Crystal record: HfPdCoGa (F-43m)

This crystal was modelled from HfPdNiGa (F-43m) by replacing Ni by Co.

We optimised the atoms and lattice with plane-wave r2SCAN in our DFT code, keeping the symmetry. We then ran PBEsol+SOC (VASP) on the result. For comparison we relaxed it with the hybrid HSE06 (our DFT code) and PBEsol (our DFT code).

Computing times, on virtual CPUs of a shared AMD EPYC server
Method | k-points | One run
r2SCAN (our DFT code) | 10×10×10 | 58 s on 1 CPU
PBEsol (our DFT code) | 10×10×10 | 39 s on 1 CPU
PBEsol+SOC (VASP) | 10×10×10 | not given
SCAN (VASP) | 10×10×10 | not given
rMS-RPBEl (VASP) | 10×10×10 | not given
HSE06 (our DFT code) | 8×8×8 | 70 s on 6 CPUs
RPA@PBEsol (VASP) | n/a | not given
One run is the wall time to compute the 4-atom cell from scratch, at fixed geometry with those k-points, plus any analysis of its bands, orbitals and charges, which differs between methods. The RPA's time for a cell covers about twenty starts of its program, on the primitive cell and several k-meshes, which count as one run.

r2SCAN tends to overstate a metal's moments. The Fermi velocity is from interpolated bands, which at times puts it 10 to 20% too low. HSE06 tends to make a metal's bands too wide and its moments too large, so a GGA is often nearer to measurement. The density of states is a broadened average over interpolated bands, and can be 20% or more from the value at the Fermi level itself. The spins were started parallel, and another order may lie lower.

The crystal is cubic (F-43m). Its primitive cell in JSON:
{"lattice_angstrom": [[0.0, 3.1195, 3.1195], [3.1195, 0.0, 3.1195], [3.1195, 3.1195, 0.0]], "species": ["Co", "Ga", "Pd", "Hf"], "fractional": [[0.75, 0.75, 0.75], [0.5, 0.5, 0.5], [0.25, 0.25, 0.25], [0.0, 0.0, 0.0]]}

Property | r2SCAN | HSE06 | PBEsol | PBEsol+SOC
Formation energy (eV/atom) | −0.570 | −0.771 | −0.549 | n/a
Spin moment per atom (μB) | 0.45 | 0.47 | 0.08 | 0.11
Volume per atom (Å³) | 15.18 | 15.44 | 14.63 | n/a
Bulk modulus (GPa) | 164 | 156 | 179 | n/a
Density of states at E_F (states/eV per atom) | 0.29 | 0.19 | 0.74 | 0.76
Shear modulus (GPa) | 57 | 63 | 26 | n/a
Debye temperature from elasticity (K) | 304 | 318 | 206 | n/a
Highest phonon at Γ (cm⁻¹) | n/a | 187 | 176 | n/a
Mean Fermi velocity (10⁵ m/s) | 4.9 | n/a | 3.5 | n/a

It has no band gap in r2SCAN. It has none in HSE06 either.

At 0 K, PBEsol finds no imaginary vibration at the zone centre, though the machine-learned potential MACE-MPA-0 finds almost no stiffness against one strain. The RPA's numerical error is about 5 meV per atom in a crystal with a clear gap and 15 in one without (40 in a magnetic metal), or at times three times that, so it doesn't resolve smaller differences. Its formation energies count from magnetic elements whose own energies can be 0.1 to 0.2 eV per atom off. In RPA@PBEsol (VASP), at the r2SCAN geometry and so with some strain energy, this crystal's formation energy from the elements is −0.544 eV/atom.